Relaxed structures: In3GaTe4

In In3GaTe4, one Ga atom in 4 was replaced by Al, Fe or Ge. All runs used one cell of 32 atoms, in which the atoms and the lattice relaxed.

In3GaTe4 (I-42m), relaxed in r2SCAN:
{"group": "I-42m", "cell": {"a": 8.572, "c": 7.013}, "sites": [["Ga", "2a", 0, 0, 0], ["In", "2b", 0, 0, 0.5], ["In", "4c", 0, 0.5, 0], ["Te", "8i", 0.1736, 0.1736, 0.2325]]}

Al substituting for Ga in In3GaTe4 (I-42m), 1 in 4, relaxed in r2SCAN:
{"group": "I-4m2", "cell": {"a": 12.136, "c": 14.015}, "sites": [["Al", "2a", 0, 0, 0], ["Ga", "2b", 0, 0, 0.5], ["Ga", "2c", 0, 0.5, 0.25], ["Ga", "2d", 0, 0.5, 0.75], ["In", "4e", 0, 0, 0.2492], ["In", "4f", 0, 0.5, 0.0001], ["In", "8g", 0.2496, 0.2496, 0.5], ["In", "8h", 0.2498, 0.2502, 0.75], ["Te", "8i", 0, 0.1732, 0.3833], ["Te", "8i", 0, 0.1734, 0.8848], ["Te", "8i", 0, 0.3266, 0.1339], ["Te", "8i", 0, 0.3266, 0.6336]]}

Al substituting for Ga in In3GaTe4 (I-42m), 1 in 4, relaxed in PBEsol:
{"group": "I-4m2", "cell": {"a": 11.73, "c": 13.784}, "sites": [["Al", "2a", 0, 0, 0], ["Ga", "2b", 0, 0, 0.5], ["Ga", "2c", 0, 0.5, 0.25], ["Ga", "2d", 0, 0.5, 0.75], ["In", "4e", 0, 0, 0.2492], ["In", "4f", 0, 0.5, 0.0002], ["In", "8g", 0.2495, 0.2495, 0.5], ["In", "8h", 0.2497, 0.2503, 0.75], ["Te", "8i", 0, 0.1813, 0.3833], ["Te", "8i", 0, 0.1815, 0.8848], ["Te", "8i", 0, 0.3181, 0.1334], ["Te", "8i", 0, 0.3183, 0.6329]]}

Fe substituting for Ga in In3GaTe4 (I-42m), 1 in 4, spin-polarized, relaxed in r2SCAN:
{"group": "I-4m2", "cell": {"a": 12.101, "c": 13.982}, "sites": [["Fe", "2a", 0, 0, 0], ["Ga", "2b", 0, 0, 0.5], ["Ga", "2c", 0, 0.5, 0.25], ["Ga", "2d", 0, 0.5, 0.75], ["In", "4e", 0, 0, 0.2469], ["In", "4f", 0, 0.5, 0.0004], ["In", "8g", 0.2466, 0.2466, 0], ["In", "8h", 0.2464, 0.2536, 0.75], ["Te", "8i", 0, 0.173, 0.3821], ["Te", "8i", 0, 0.1741, 0.8874], ["Te", "8i", 0, 0.3259, 0.1341], ["Te", "8i", 0, 0.326, 0.6335]]}

Fe substituting for Ga in In3GaTe4 (I-42m), 1 in 4, spin-polarized, relaxed in PBEsol:
{"group": "I-4m2", "cell": {"a": 11.641, "c": 13.758}, "sites": [["Fe", "2a", 0, 0, 0], ["Ga", "2b", 0, 0, 0.5], ["Ga", "2c", 0, 0.5, 0.25], ["Ga", "2d", 0, 0.5, 0.75], ["In", "4e", 0, 0, 0.2448], ["In", "4f", 0, 0.5, 0.0002], ["In", "8g", 0.2477, 0.2477, 0], ["In", "8h", 0.2462, 0.2538, 0.75], ["Te", "8i", 0, 0.1816, 0.3818], ["Te", "8i", 0, 0.1819, 0.8893], ["Te", "8i", 0, 0.3166, 0.6331], ["Te", "8i", 0, 0.3169, 0.1339]]}

Ge substituting for Ga in In3GaTe4 (I-42m), 1 in 4, relaxed in r2SCAN:
{"group": "I-4m2", "cell": {"a": 12.1, "c": 14.069}, "sites": [["Ga", "2b", 0, 0, 0.5], ["Ga", "2c", 0, 0.5, 0.25], ["Ga", "2d", 0, 0.5, 0.75], ["Ge", "2a", 0, 0, 0], ["In", "4e", 0, 0, 0.251], ["In", "4f", 0, 0.5, 0.0005], ["In", "8g", 0.2491, 0.2491, 0.5], ["In", "8h", 0.2493, 0.2507, 0.75], ["Te", "8i", 0, 0.1741, 0.3841], ["Te", "8i", 0, 0.1774, 0.8793], ["Te", "8i", 0, 0.3259, 0.1341], ["Te", "8i", 0, 0.3262, 0.6344]]}

Ge substituting for Ga in In3GaTe4 (I-42m), 1 in 4, relaxed in PBEsol:
{"group": "I-4m2", "cell": {"a": 11.566, "c": 13.964}, "sites": [["Ga", "2b", 0, 0, 0.5], ["Ga", "2c", 0, 0.5, 0.25], ["Ga", "2d", 0, 0.5, 0.75], ["Ge", "2a", 0, 0, 0], ["In", "4e", 0, 0, 0.2492], ["In", "4f", 0, 0.5, 0.0011], ["In", "8g", 0.2477, 0.2477, 0], ["In", "8h", 0.2479, 0.2521, 0.75], ["Te", "8i", 0, 0.1834, 0.3832], ["Te", "8i", 0, 0.1917, 0.8752], ["Te", "8i", 0, 0.3157, 0.1345], ["Te", "8i", 0, 0.3168, 0.6335]]}
